Relaxed structures: Al

Hydrostatic pressure was applied to Al. The atoms and the lattice relaxed at each pressure.

Al (Fm-3m), at 3 GPa, relaxed in r2SCAN (VASP):
{"group": "Fm-3m", "cell": {"a": 3.95}, "sites": [["Al", "4a", 0, 0, 0]]}

Al (Fm-3m), at 3 GPa, relaxed in LDA (Quantum ESPRESSO):
{"group": "Fm-3m", "cell": {"a": 3.939}, "sites": [["Al", "4a", 0, 0, 0]]}

Al (Fm-3m), at 6 GPa, relaxed in r2SCAN (VASP):
{"group": "Fm-3m", "cell": {"a": 3.915}, "sites": [["Al", "4a", 0, 0, 0]]}

Al (Fm-3m), at 6 GPa, relaxed in LDA (Quantum ESPRESSO):
{"group": "Fm-3m", "cell": {"a": 3.902}, "sites": [["Al", "4a", 0, 0, 0]]}

Al (Fm-3m), at 9 GPa, relaxed in r2SCAN (VASP):
{"group": "Fm-3m", "cell": {"a": 3.883}, "sites": [["Al", "4a", 0, 0, 0]]}

Al (Fm-3m), at 9 GPa, relaxed in LDA (Quantum ESPRESSO):
{"group": "Fm-3m", "cell": {"a": 3.869}, "sites": [["Al", "4a", 0, 0, 0]]}

Al (Fm-3m), at 9 GPa, relaxed in rSCAN (GPAW):
{"group": "Fm-3m", "cell": {"a": 3.89}, "sites": [["Al", "4a", 0, 0, 0]]}
